Crystal record: Pt2AlGe (Pmc21)

Pt2AlGe was built from PtGe (Pnma) by replacing 50% of the Ge by Al in an ordered pattern.

Method
PBEsol: plane-wave DFT (our DFT code), gave the structure
HSE06: hybrid DFT (our DFT code), relaxed for itself
PET-OMAD-S: machine-learned potential, relaxed for itself

Computing times, on virtual CPUs of a shared AMD EPYC server
Method | k-points | One run
PBEsol (our DFT code) | 6×9×6 | 65 s on 1 CPU
r2SCAN (our DFT code) | 6×9×6 | 62 s on 1 CPU
rMS-RPBEl (VASP) | 6×9×6 | not given
HSE06 (our DFT code) | 5×7×5 | 75 s on 4 CPUs
PET-OMAD-S | n/a | under 1 s on 1 CPU
One run is the wall time to compute the 8-atom cell from scratch, at fixed geometry with those k-points, plus any analysis of its bands, orbitals and charges, which differs between methods.

HSE06 tends to make a metal's bands too wide and its moments too large, so a GGA is often nearer to measurement. The density of states is a broadened average over interpolated bands, and can be 20% or more from the value at the Fermi level itself.

Properties
Formation energy (eV/atom): PBEsol gives −0.748, HSE06 gives −0.894, PET-OMAD-S gives −0.744
Volume per atom (Å³): PBEsol gives 15.78, HSE06 gives 15.82, PET-OMAD-S gives 15.75
Bulk modulus (GPa): PBEsol gives 168, PET-OMAD-S gives 157
Density of states within 0.4 eV of E_F (states/eV per atom): PBEsol gives 0.25, HSE06 gives 0.17
Shear modulus (GPa): PBEsol gives 60, PET-OMAD-S gives 55
Debye temperature from elasticity (K): PBEsol gives 288, PET-OMAD-S gives 276

It has no band gap in PBEsol. It has none in HSE06 either.

Stability
At 0 K, PBEsol finds no imaginary vibration at the zone centre.

Structure
The crystal is orthorhombic (Pmc21). Its primitive cell in fractional coordinates:
a, b, c = 5.579, 3.662, 6.177 Å; α, β, γ = 90°, 90°, 90°
Al 0.8185 0.25 0.4127
Al 0.3185 0.25 0.0873
Ge 0.1789 0.75 0.5793
Ge 0.6789 0.75 0.9207
Pt 0.4951 0.25 0.6951
Pt 0.5075 0.75 0.3072
Pt 0.0075 0.75 0.1928
Pt 0.9951 0.25 0.8049